Relaxed structures: Ba6Ge2O

In Ba6Ge2O, one O atom in 4 was replaced by F or Cl. All runs used one cell of 36 atoms, in which the atoms and the lattice relaxed.

Ba6Ge2O (P21/c), relaxed in r2SCAN:
{"group": "P2_1/c", "cell": {"a": 7.605, "b": 8.147, "c": 13.376, "beta": 124.54}, "sites": [["Ba", "4e", 0.1271, 0.2013, 0.4433], ["Ba", "4e", 0.2394, 0.6799, 0.447], ["Ba", "4e", 0.3415, 0.032, 0.2382], ["Ge", "4e", 0.225, 0.0718, 0.7499], ["O", "2a", 0, 0, 0]]}

Ba6Ge2O (P21/c), relaxed in PBEsol:
{"group": "P2_1/c", "cell": {"a": 7.425, "b": 8.084, "c": 13.11, "beta": 124.42}, "sites": [["Ba", "4e", 0.1237, 0.1986, 0.4443], ["Ba", "4e", 0.2437, 0.6762, 0.4478], ["Ba", "4e", 0.3406, 0.0304, 0.2379], ["Ge", "4e", 0.2199, 0.0787, 0.7499], ["O", "2a", 0, 0, 0]]}

Ba6Ge2O (P21/c), relaxed in HSE06:
{"group": "P2_1/c", "cell": {"a": 7.619, "b": 8.174, "c": 13.4, "beta": 124.46}, "sites": [["Ba", "4e", 0.1269, 0.2007, 0.4429], ["Ba", "4e", 0.2367, 0.6792, 0.4457], ["Ba", "4e", 0.3417, 0.0325, 0.2375], ["Ge", "4e", 0.2249, 0.0722, 0.7495], ["O", "2a", 0, 0, 0]]}

Ba6Ge2O (P21/c), relaxed in HISS:
{"group": "P2_1/c", "cell": {"a": 7.62, "b": 8.153, "c": 13.376, "beta": 124.55}, "sites": [["Ba", "4e", 0.1271, 0.2014, 0.4437], ["Ba", "4e", 0.2378, 0.6794, 0.4465], ["Ba", "4e", 0.34, 0.0327, 0.2376], ["Ge", "4e", 0.2267, 0.0707, 0.7496], ["O", "2a", 0, 0, 0]]}

F substituting for O in Ba6Ge2O (P21/c), 1 in 4, relaxed in r2SCAN:
{"group": "P-1", "cell": {"a": 11.192, "b": 11.203, "c": 13.336, "alpha": 112.49, "beta": 112.49, "gamma": 94.71}, "sites": [["Ba", "2i", 0.0408, 0.3412, 0.0601], ["Ba", "2i", 0.0581, 0.0943, 0.7631], ["Ba", "2i", 0.0919, 0.2905, 0.5559], ["Ba", "2i", 0.1557, 0.6918, 0.7393], ["Ba", "2i", 0.2072, 0.5364, 0.4482], ["Ba", "2i", 0.2179, 0.0427, 0.0539], ["Ba", "2i", 0.2793, 0.9676, 0.554], ["Ba", "2i", 0.2803, 0.4549, 0.9414], ["Ba", "2i", 0.3382, 0.8109, 0.2485], ["Ba", "2i", 0.4144, 0.2282, 0.4465], ["Ba", "2i", 0.4364, 0.4051, 0.2361], ["Ba", "2i", 0.4592, 0.1595, 0.9416], ["F", "1f", 0.5, 0, 0.5], ["Ge", "2i", 0.0771, 0.6536, 0.2507], ["Ge", "2i", 0.1053, 0.1814, 0.2539], ["Ge", "2i", 0.4024, 0.3185, 0.7474], ["Ge", "2i", 0.4291, 0.8509, 0.7473], ["O", "1g", 0, 0.5, 0.5], ["O", "2i", 0.249, 0.2498, 0.9994]]}

F substituting for O in Ba6Ge2O (P21/c), 1 in 4, relaxed in PBEsol:
{"group": "P-1", "cell": {"a": 11.003, "b": 11.019, "c": 13.095, "alpha": 112.23, "beta": 112.21, "gamma": 95.42}, "sites": [["Ba", "2i", 0.0417, 0.3434, 0.0602], ["Ba", "2i", 0.0578, 0.093, 0.7634], ["Ba", "2i", 0.0942, 0.2912, 0.557], ["Ba", "2i", 0.1565, 0.6915, 0.7387], ["Ba", "2i", 0.208, 0.5386, 0.4489], ["Ba", "2i", 0.2148, 0.0417, 0.0525], ["Ba", "2i", 0.2791, 0.9653, 0.5545], ["Ba", "2i", 0.2827, 0.4556, 0.9417], ["Ba", "2i", 0.3367, 0.812, 0.249], ["Ba", "2i", 0.4126, 0.2283, 0.4467], ["Ba", "2i", 0.4356, 0.4056, 0.2359], ["Ba", "2i", 0.4585, 0.1577, 0.9416], ["F", "1f", 0.5, 0, 0.5], ["Ge", "2i", 0.0719, 0.6534, 0.251], ["Ge", "2i", 0.1059, 0.1872, 0.2538], ["Ge", "2i", 0.4031, 0.314, 0.7477], ["Ge", "2i", 0.435, 0.8515, 0.7483], ["O", "1g", 0, 0.5, 0.5], ["O", "2i", 0.2482, 0.25, 0.9993]]}

F substituting for O in Ba6Ge2O (P21/c), 1 in 4, relaxed in HSE06:
{"group": "P-1", "cell": {"a": 11.263, "b": 11.281, "c": 13.356, "alpha": 112.4, "beta": 112.43, "gamma": 95.13}, "sites": [["Ba", "2i", 0.0401, 0.3434, 0.0615], ["Ba", "2i", 0.0561, 0.0954, 0.7655], ["Ba", "2i", 0.0939, 0.2892, 0.5569], ["Ba", "2i", 0.1558, 0.6932, 0.7375], ["Ba", "2i", 0.2037, 0.5355, 0.4458], ["Ba", "2i", 0.2178, 0.0454, 0.0558], ["Ba", "2i", 0.2796, 0.4522, 0.9395], ["Ba", "2i", 0.2805, 0.9677, 0.5562], ["Ba", "2i", 0.3397, 0.8095, 0.2501], ["Ba", "2i", 0.4121, 0.2307, 0.4453], ["Ba", "2i", 0.4375, 0.4039, 0.2337], ["Ba", "2i", 0.4593, 0.1571, 0.9396], ["F", "1f", 0.5, 0, 0.5], ["Ge", "2i", 0.0766, 0.6546, 0.2503], ["Ge", "2i", 0.104, 0.1836, 0.2544], ["Ge", "2i", 0.4026, 0.3169, 0.7465], ["Ge", "2i", 0.4316, 0.8506, 0.7477], ["O", "1g", 0, 0.5, 0.5], ["O", "2i", 0.248, 0.2504, 0.9996]]}

Cl substituting for O in Ba6Ge2O (P21/c), 1 in 4, spin-polarized, relaxed in r2SCAN:
{"group": "P-1", "cell": {"a": 11.415, "b": 11.494, "c": 13.315, "alpha": 111.85, "beta": 111.75, "gamma": 97.62}, "sites": [["Ba", "2i", 0.0106, 0.8504, 0.0591], ["Ba", "2i", 0.0412, 0.5856, 0.7373], ["Ba", "2i", 0.0961, 0.7535, 0.549], ["Ba", "2i", 0.1689, 0.1991, 0.7653], ["Ba", "2i", 0.2079, 0.0377, 0.4428], ["Ba", "2i", 0.2093, 0.5108, 0.0611], ["Ba", "2i", 0.2633, 0.4586, 0.5592], ["Ba", "2i", 0.2843, 0.9861, 0.9289], ["Ba", "2i", 0.3166, 0.2662, 0.2287], ["Ba", "2i", 0.3874, 0.6967, 0.4233], ["Ba", "2i", 0.4418, 0.9103, 0.2314], ["Ba", "2i", 0.4916, 0.6492, 0.9319], ["Cl", "1f", 0.5, 0, 0.5], ["Ge", "2i", 0.049, 0.1467, 0.2586], ["Ge", "2i", 0.0881, 0.6915, 0.2402], ["Ge", "2i", 0.3993, 0.8041, 0.7414], ["Ge", "2i", 0.4379, 0.339, 0.7495], ["O", "1g", 0, 0.5, 0.5], ["O", "2i", 0.2522, 0.2396, 0.0011]]}

Cl substituting for O in Ba6Ge2O (P21/c), 1 in 4, spin-polarized, relaxed in PBEsol:
{"group": "P-1", "cell": {"a": 11.126, "b": 11.146, "c": 13.135, "alpha": 111.98, "beta": 111.75, "gamma": 96.78}, "sites": [["Ba", "2i", 0.0461, 0.7068, 0.4519], ["Ba", "2i", 0.0538, 0.2162, 0.064], ["Ba", "2i", 0.0968, 0.0639, 0.7675], ["Ba", "2i", 0.1471, 0.4492, 0.9312], ["Ba", "2i", 0.187, 0.6534, 0.7397], ["Ba", "2i", 0.2078, 0.4006, 0.4425], ["Ba", "2i", 0.2659, 0.0946, 0.5577], ["Ba", "2i", 0.2901, 0.8244, 0.2324], ["Ba", "2i", 0.347, 0.0443, 0.0614], ["Ba", "2i", 0.4075, 0.4506, 0.2327], ["Ba", "2i", 0.4569, 0.2874, 0.946], ["Ba", "2i", 0.4661, 0.7659, 0.5663], ["Cl", "1f", 0.5, 0, 0.5], ["Ge", "2i", 0.1544, 0.5629, 0.2551], ["Ge", "2i", 0.1894, 0.0952, 0.2529], ["Ge", "2i", 0.3045, 0.3962, 0.7483], ["Ge", "2i", 0.3472, 0.9375, 0.7508], ["O", "1g", 0, 0.5, 0.5], ["O", "2i", 0.2534, 0.2519, 0.002]]}

Cl substituting for O in Ba6Ge2O (P21/c), 1 in 4, spin-polarized, relaxed in HSE06:
{"group": "P-1", "cell": {"a": 11.334, "b": 11.507, "c": 13.428, "alpha": 112.13, "beta": 111.65, "gamma": 96.8}, "sites": [["Ba", "2i", 0.0401, 0.7, 0.4456], ["Ba", "2i", 0.058, 0.2224, 0.0676], ["Ba", "2i", 0.0934, 0.0655, 0.7676], ["Ba", "2i", 0.1491, 0.4532, 0.9303], ["Ba", "2i", 0.2016, 0.4001, 0.4379], ["Ba", "2i", 0.2036, 0.6568, 0.7365], ["Ba", "2i", 0.2646, 0.094, 0.5596], ["Ba", "2i", 0.2941, 0.8283, 0.2339], ["Ba", "2i", 0.3483, 0.0351, 0.0602], ["Ba", "2i", 0.4093, 0.4535, 0.2312], ["Ba", "2i", 0.4467, 0.2868, 0.9417], ["Ba", "2i", 0.4672, 0.7718, 0.5734], ["Cl", "1f", 0.5, 0, 0.5], ["Ge", "2i", 0.1596, 0.5716, 0.2548], ["Ge", "2i", 0.189, 0.0943, 0.2501], ["Ge", "2i", 0.3043, 0.3934, 0.745], ["Ge", "2i", 0.3493, 0.9501, 0.7568], ["O", "1g", 0, 0.5, 0.5], ["O", "2i", 0.2435, 0.2671, 0.9973]]}

Cl substituting for O in Ba6Ge2O (P21/c), 1 in 4, spin-polarized, relaxed in HISS:
{"group": "P-1", "cell": {"a": 11.33, "b": 11.491, "c": 13.397, "alpha": 112.16, "beta": 111.79, "gamma": 96.73}, "sites": [["Ba", "2i", 0.0402, 0.7009, 0.4452], ["Ba", "2i", 0.0579, 0.2213, 0.0675], ["Ba", "2i", 0.0955, 0.0658, 0.7677], ["Ba", "2i", 0.149, 0.4522, 0.9311], ["Ba", "2i", 0.201, 0.4015, 0.4392], ["Ba", "2i", 0.2025, 0.6564, 0.7367], ["Ba", "2i", 0.2647, 0.0941, 0.5589], ["Ba", "2i", 0.2937, 0.8295, 0.2329], ["Ba", "2i", 0.3476, 0.0409, 0.0598], ["Ba", "2i", 0.4092, 0.4534, 0.231], ["Ba", "2i", 0.4492, 0.2869, 0.9421], ["Ba", "2i", 0.4663, 0.7718, 0.572], ["Cl", "1f", 0.5, 0, 0.5], ["Ge", "2i", 0.1596, 0.5722, 0.2542], ["Ge", "2i", 0.187, 0.0947, 0.2514], ["Ge", "2i", 0.3043, 0.3935, 0.7459], ["Ge", "2i", 0.3502, 0.9489, 0.7568], ["O", "1g", 0, 0.5, 0.5], ["O", "2i", 0.2475, 0.2628, 0]]}
